Relaxed structures: Ge3C

Films of Ge3C with (11-20) faces were cut to different thicknesses. Each has the bulk's composition, and bare surfaces. The in-plane lattice was held at the bulk's, and all atoms relaxed.

The (11-20) surface of Ge3C (P63mc), 3.7 Å film, relaxed in PBE (GPAW):
16
Lattice="12.3163 0 0 0 6.334 0 0 0 14.8285" pbc="T T F"
Ge 10.257 1.583 5.923
Ge 4.099 4.751 5.923
Ge 8.145 1.583 7.265
Ge 1.987 4.751 7.265
C 0.988 0 7.415
Ge 5.242 0 7.415
C 7.147 0 7.415
Ge 11.401 0 7.415
C 0.988 3.167 7.413
Ge 5.242 3.167 7.414
C 7.147 3.167 7.413
Ge 11.401 3.167 7.414
Ge 1.987 1.584 7.564
Ge 8.145 4.75 7.564
Ge 4.099 1.584 8.906
Ge 10.257 4.75 8.906

The (11-20) surface of Ge3C (P63mc), 5.5 Å film, relaxed in PBE (GPAW):
24
Lattice="12.3163 0 0 0 6.334 0 0 0 16.657" pbc="T T F"
Ge 10.298 0.738 5.919
Ge 4.139 5.596 5.919
Ge 11.471 2.898 6.586
Ge 5.312 3.436 6.586
C 1.041 3.135 6.87
C 7.199 3.199 6.87
Ge 8.057 1.405 7
Ge 1.899 4.929 7
C 7.205 0.033 8.329
Ge 11.362 0.308 8.329
Ge 1.727 1.924 8.329
Ge 4.188 2.008 8.329
Ge 10.346 4.326 8.329
Ge 7.885 4.41 8.329
Ge 5.204 6.026 8.329
C 1.047 6.301 8.329
Ge 8.057 1.405 9.657
Ge 1.899 4.929 9.657
C 1.041 3.135 9.788
C 7.199 3.199 9.788
Ge 11.471 2.898 10.071
Ge 5.312 3.436 10.071
Ge 10.298 0.738 10.738
Ge 4.139 5.596 10.738

The (11-20) surface of Ge3C (P63mc), 7.3 Å film, relaxed in PBE (GPAW):
32
Lattice="12.3163 0 0 0 6.334 0 0 0 18.4855" pbc="T T F"
Ge 10.339 0.882 5.813
Ge 4.18 5.452 5.813
Ge 11.453 2.911 6.716
Ge 5.295 3.423 6.716
C 1.038 3.167 6.984
C 7.197 3.167 6.984
Ge 8.11 1.451 7.098
Ge 1.952 4.883 7.098
Ge 11.382 0.147 8.083
Ge 5.224 6.187 8.083
C 7.224 0.063 8.284
C 1.066 6.27 8.284
Ge 1.698 1.95 8.392
Ge 4.179 2.038 8.373
Ge 10.337 4.296 8.373
Ge 7.856 4.384 8.392
Ge 10.337 1.129 10.113
Ge 7.856 1.217 10.094
Ge 1.698 5.117 10.094
Ge 4.179 5.205 10.113
C 1.066 3.103 10.202
C 7.224 3.23 10.202
Ge 5.224 3.02 10.402
Ge 11.382 3.314 10.402
Ge 1.952 1.716 11.388
Ge 8.11 4.618 11.388
C 1.038 0 11.501
C 7.197 0 11.501
Ge 5.295 0.256 11.769
Ge 11.453 6.078 11.769
Ge 4.18 2.285 12.672
Ge 10.339 4.049 12.672

The (11-20) surface of Ge3C (P63mc), 9.1 Å film, relaxed in PBE (GPAW):
40
Lattice="12.3163 0 0 0 6.334 0 0 0 20.3141" pbc="T T F"
Ge 10.35 0.792 5.87
Ge 4.192 5.542 5.87
Ge 11.512 2.907 6.582
Ge 5.354 3.427 6.582
C 7.214 3.143 6.996
C 1.056 3.191 6.996
Ge 8.15 1.443 7.179
Ge 1.991 4.891 7.179
Ge 11.37 0.138 8.151
Ge 4.172 2.064 8.207
Ge 10.33 4.27 8.207
Ge 5.212 6.196 8.151
C 7.221 0.033 8.411
Ge 1.708 2.001 8.447
Ge 7.866 4.333 8.447
C 1.063 6.301 8.411
Ge 7.77 1.149 10.157
Ge 10.301 1.08 10.157
C 1.087 3.048 10.157
Ge 5.244 3.099 10.157
Ge 11.402 3.235 10.157
C 7.246 3.286 10.157
Ge 1.612 5.185 10.157
Ge 4.143 5.254 10.157
C 7.221 0.033 11.903
Ge 1.708 2.001 11.867
Ge 7.866 4.333 11.867
C 1.063 6.301 11.903
Ge 4.172 2.064 12.107
Ge 10.33 4.27 12.107
Ge 11.37 0.138 12.163
Ge 5.212 6.196 12.163
Ge 8.15 1.443 13.135
Ge 1.991 4.891 13.135
C 7.214 3.143 13.318
C 1.056 3.191 13.318
Ge 11.512 2.907 13.732
Ge 5.354 3.427 13.732
Ge 10.35 0.792 14.444
Ge 4.192 5.542 14.444
